Crystal record: AgCuTlInTe4 (I-4)

AgCuTlInTe4 was built from AgCuIn2Se4 (I-42m) by replacing 50% of the In by Tl in an ordered pattern, then replacing Se by Te.

Method
r2SCAN: meta-GGA DFT (our DFT code), gave the structure
HSE06: hybrid DFT (our DFT code), relaxed for itself
PBEsol: plane-wave DFT (our DFT code), relaxed for itself

Computing times, on virtual CPUs of a shared AMD EPYC server
Method | k-points | One run
r2SCAN (our DFT code) | 6×6×6 | 2.2 min on 1 CPU
r2SCAN (VASP) | 6×6×6 | not given
PBEsol (our DFT code) | 6×6×6 | 95 s on 1 CPU
SCAN (VASP) | 6×6×6 | not given
B3LYP (VASP) | 3×3×3 | not given
HSE06 (our DFT code) | 3×3×3 | 60 s on 2 CPUs
One run is the wall time to compute the 8-atom cell from scratch, at fixed geometry with those k-points, plus any analysis of its bands, orbitals and charges, which differs between methods. Semilocal runs correct the energies, forces and stresses of HSE06 (our DFT code) for a coarse k-mesh, and a single run's time leaves them out.

Spin-orbit coupling is left out of the properties listed below, though the crystal holds Te and Tl. The HSE06 k-mesh is coarse, which can put its gap about 0.1 eV off.

Structure
data_AgCuTlInTe4
_symmetry_space_group_name_H-M 'I-4'
_symmetry_Int_Tables_number 82
_cell_length_a 6.44
_cell_length_b 6.44
_cell_length_c 12.632
_cell_angle_alpha 90
_cell_angle_beta 90
_cell_angle_gamma 90
loop_
_atom_site_label
_atom_site_fract_x
_atom_site_fract_y
_atom_site_fract_z
Cu1 0 0 0.5
Te1 0.258 0.2695 0.1118
Ag1 0 0 0
Tl1 0.5 0 0.25
In1 0 0.5 0.25

Tl has 4 Te at 2.91 Å; In has 4 Te at 2.83 Å; Cu has 4 Te at 2.57 Å.

Properties
Property | Method and value
Band gap (eV) | r2SCAN gives 0.00, HSE06 gives 0.22, PBEsol gives 0.00
Formation energy (eV/atom) | r2SCAN gives −0.268, HSE06 gives −0.317, PBEsol gives −0.143
Volume per atom (Å³) | r2SCAN gives 32.74, HSE06 gives 32.72, PBEsol gives 31.78
Bulk modulus (GPa) | PBEsol gives 45
Shear modulus (GPa) | PBEsol gives 16
Debye temperature from elasticity (K) | PBEsol gives 163

It has no band gap in r2SCAN. The hybrid B3LYP in our DFT code has no result, as its electronic state failed the program's own checks.

Stability
At 0 K, r2SCAN finds no imaginary vibration at the zone centre.